Relaxed structures: Fe3O4

Hydrostatic pressure was applied to Fe3O4. The atoms and the lattice relaxed at each pressure.

Fe3O4 (Fd-3m), at 5 GPa, spin-polarized, relaxed in r2SCAN:
{"group": "Fd-3m", "origin": 2, "cell": {"a": 8.384}, "sites": [["Fe", "8b", 0.125, 0.125, 0.625], ["Fe", "16c", 0, 0, 0], ["O", "32e", 0.0062, 0.0062, 0.2438]]}

Fe3O4 (Fd-3m), at 5 GPa, spin-polarized, relaxed in r2SCAN+rVV10:
{"group": "Fd-3m", "origin": 2, "cell": {"a": 8.364}, "sites": [["Fe", "8b", 0.125, 0.125, 0.625], ["Fe", "16c", 0, 0, 0], ["O", "32e", 0.0062, 0.0062, 0.2438]]}

Fe3O4 (Fd-3m), at 5 GPa, spin-polarized, relaxed in HSE06:
{"group": "Fd-3m", "origin": 2, "cell": {"a": 8.388}, "sites": [["Fe", "8b", 0.125, 0.125, 0.625], ["Fe", "16c", 0, 0, 0], ["O", "32e", 0.0052, 0.0052, 0.2448]]}

Fe3O4 (Fd-3m), at 10 GPa, spin-polarized, relaxed in r2SCAN:
{"group": "Fd-3m", "origin": 2, "cell": {"a": 8.323}, "sites": [["Fe", "8b", 0.125, 0.125, 0.625], ["Fe", "16c", 0, 0, 0], ["O", "32e", 0.0062, 0.0062, 0.2438]]}

Fe3O4 (Fd-3m), at 10 GPa, spin-polarized, relaxed in PBEsol (doubtful):
{"group": "Fd-3m", "origin": 2, "cell": {"a": 7.943}, "sites": [["Fe", "8b", 0.125, 0.125, 0.625], ["Fe", "16c", 0, 0, 0], ["O", "32e", 0.0111, 0.0111, 0.2389]]}

Fe3O4 (Fd-3m), at 10 GPa, spin-polarized, relaxed in r2SCAN+rVV10:
{"group": "Fd-3m", "origin": 2, "cell": {"a": 8.305}, "sites": [["Fe", "8b", 0.125, 0.125, 0.625], ["Fe", "16c", 0, 0, 0], ["O", "32e", 0.0062, 0.0062, 0.2438]]}

Fe3O4 (Fd-3m), at 10 GPa, spin-polarized, relaxed in HSE06:
{"group": "Fd-3m", "origin": 2, "cell": {"a": 8.328}, "sites": [["Fe", "8b", 0.125, 0.125, 0.625], ["Fe", "16c", 0, 0, 0], ["O", "32e", 0.0052, 0.0052, 0.2448]]}

Fe3O4 (Fd-3m), at 15 GPa, spin-polarized, relaxed in r2SCAN:
{"group": "Fd-3m", "origin": 2, "cell": {"a": 8.269}, "sites": [["Fe", "8b", 0.125, 0.125, 0.625], ["Fe", "16c", 0, 0, 0], ["O", "32e", 0.0061, 0.0061, 0.2439]]}

Fe3O4 (Fd-3m), at 15 GPa, spin-polarized, relaxed in PBEsol (doubtful):
{"group": "Fd-3m", "origin": 2, "cell": {"a": 7.897}, "sites": [["Fe", "8b", 0.125, 0.125, 0.625], ["Fe", "16c", 0, 0, 0], ["O", "32e", 0.0109, 0.0109, 0.2391]]}

Fe3O4 (Fd-3m), at 15 GPa, spin-polarized, relaxed in r2SCAN+rVV10:
{"group": "Fd-3m", "origin": 2, "cell": {"a": 8.251}, "sites": [["Fe", "8b", 0.125, 0.125, 0.625], ["Fe", "16c", 0, 0, 0], ["O", "32e", 0.0061, 0.0061, 0.2439]]}

Fe3O4 (Fd-3m), at 15 GPa, spin-polarized, relaxed in HSE06:
{"group": "Fd-3m", "origin": 2, "cell": {"a": 8.272}, "sites": [["Fe", "8b", 0.125, 0.125, 0.625], ["Fe", "16c", 0, 0, 0], ["O", "32e", 0.0052, 0.0052, 0.2448]]}

Fe3O4 (Fd-3m), at 20 GPa, spin-polarized, relaxed in r2SCAN:
{"group": "Fd-3m", "origin": 2, "cell": {"a": 8.218}, "sites": [["Fe", "8b", 0.125, 0.125, 0.625], ["Fe", "16c", 0, 0, 0], ["O", "32e", 0.0061, 0.0061, 0.2439]]}

Fe3O4 (Fd-3m), at 20 GPa, spin-polarized, relaxed in PBEsol (doubtful):
{"group": "Fd-3m", "origin": 2, "cell": {"a": 7.855}, "sites": [["Fe", "8b", 0.125, 0.125, 0.625], ["Fe", "16c", 0, 0, 0], ["O", "32e", 0.0107, 0.0107, 0.2393]]}

Fe3O4 (Fd-3m), at 20 GPa, spin-polarized, relaxed in r2SCAN+rVV10:
{"group": "Fd-3m", "origin": 2, "cell": {"a": 8.202}, "sites": [["Fe", "8b", 0.125, 0.125, 0.625], ["Fe", "16c", 0, 0, 0], ["O", "32e", 0.0061, 0.0061, 0.2439]]}

Fe3O4 (Fd-3m), at 20 GPa, spin-polarized, relaxed in HSE06:
{"group": "Fd-3m", "origin": 2, "cell": {"a": 8.221}, "sites": [["Fe", "8b", 0.125, 0.125, 0.625], ["Fe", "16c", 0, 0, 0], ["O", "32e", 0.0053, 0.0053, 0.2447]]}
